Relaxed structures: Y4Ag

In Y4Ag, one Ag atom in 5 was replaced by Au or Pb. All runs used one cell of 25 atoms, in which the atoms and the lattice relaxed.

Y4Ag (I4/m), relaxed in r2SCAN+SOC:
{"group": "I4/m", "cell": {"a": 8.942, "c": 3.685}, "sites": [["Ag", "2a", 0, 0, 0], ["Y", "8h", 0.077, 0.7296, 0.5]]}

Y4Ag (I4/m), relaxed in HSE06:
{"group": "I4/m", "cell": {"a": 8.984, "c": 3.701}, "sites": [["Ag", "2a", 0, 0, 0], ["Y", "8h", 0.0769, 0.2709, 0.5]]}

Au substituting for Ag in Y4Ag (I4/m), 1 in 5, relaxed in r2SCAN:
{"group": "I4/m", "cell": {"a": 8.937, "c": 18.419}, "sites": [["Ag", "4e", 0, 0, 0.2034], ["Ag", "4e", 0, 0, 0.3999], ["Au", "2a", 0, 0, 0], ["Y", "8h", 0.0751, 0.271, 0.5], ["Y", "16i", 0.0774, 0.2719, 0.3005], ["Y", "16i", 0.0777, 0.2665, 0.0993]]}

Au substituting for Ag in Y4Ag (I4/m), 1 in 5, relaxed in PBEsol:
{"group": "I4/m", "cell": {"a": 8.765, "c": 18.119}, "sites": [["Ag", "4e", 0, 0, 0.2031], ["Ag", "4e", 0, 0, 0.4001], ["Au", "2a", 0, 0, 0], ["Y", "8h", 0.0773, 0.2726, 0.5], ["Y", "16i", 0.0792, 0.2729, 0.3005], ["Y", "16i", 0.0796, 0.2683, 0.0994]]}

Au substituting for Ag in Y4Ag (I4/m), 1 in 5, relaxed in r2SCAN+SOC:
{"group": "I4/m", "cell": {"a": 8.937, "c": 18.4}, "sites": [["Ag", "4e", 0, 0, 0.2041], ["Ag", "4e", 0, 0, 0.4], ["Au", "2a", 0, 0, 0], ["Y", "8h", 0.0747, 0.271, 0.5], ["Y", "16i", 0.0771, 0.2721, 0.3006], ["Y", "16i", 0.0775, 0.2657, 0.0991]]}

Au substituting for Ag in Y4Ag (I4/m), 1 in 5, relaxed in HSE06:
{"group": "I4/m", "cell": {"a": 8.978, "c": 18.477}, "sites": [["Ag", "4e", 0, 0, 0.2033], ["Ag", "4e", 0, 0, 0.3999], ["Au", "2a", 0, 0, 0], ["Y", "8h", 0.0751, 0.2713, 0.5], ["Y", "16i", 0.077, 0.2724, 0.3006], ["Y", "16i", 0.0773, 0.2668, 0.0992]]}

Pb substituting for Ag in Y4Ag (I4/m), 1 in 5, relaxed in r2SCAN:
{"group": "I4/m", "cell": {"a": 8.974, "c": 18.572}, "sites": [["Ag", "4e", 0, 0, 0.1981], ["Ag", "4e", 0, 0, 0.4011], ["Pb", "2a", 0, 0, 0], ["Y", "8h", 0.081, 0.2683, 0.5], ["Y", "16i", 0.0796, 0.2801, 0.102], ["Y", "16i", 0.0801, 0.2663, 0.2985]]}

Pb substituting for Ag in Y4Ag (I4/m), 1 in 5, relaxed in PBEsol:
{"group": "I4/m", "cell": {"a": 8.79, "c": 18.291}, "sites": [["Ag", "4e", 0, 0, 0.1964], ["Ag", "4e", 0, 0, 0.4014], ["Pb", "2a", 0, 0, 0], ["Y", "8h", 0.0832, 0.2697, 0.5], ["Y", "16i", 0.0806, 0.2823, 0.1023], ["Y", "16i", 0.0812, 0.2673, 0.2981]]}

Pb substituting for Ag in Y4Ag (I4/m), 1 in 5, relaxed in r2SCAN+SOC:
{"group": "I4/m", "cell": {"a": 8.974, "c": 18.557}, "sites": [["Ag", "4e", 0, 0, 0.1991], ["Ag", "4e", 0, 0, 0.401], ["Pb", "2a", 0, 0, 0], ["Y", "8h", 0.0807, 0.2686, 0.5], ["Y", "16i", 0.079, 0.2793, 0.1019], ["Y", "16i", 0.0796, 0.2667, 0.2988]]}

Pb substituting for Ag in Y4Ag (I4/m), 1 in 5, relaxed in HSE06:
{"group": "I4/m", "cell": {"a": 9.043, "c": 18.553}, "sites": [["Ag", "4e", 0, 0, 0.1985], ["Ag", "4e", 0, 0, 0.4012], ["Pb", "2a", 0, 0, 0], ["Y", "8h", 0.0813, 0.2683, 0.5], ["Y", "16i", 0.08, 0.2671, 0.2985], ["Y", "16i", 0.0804, 0.2796, 0.1015]]}
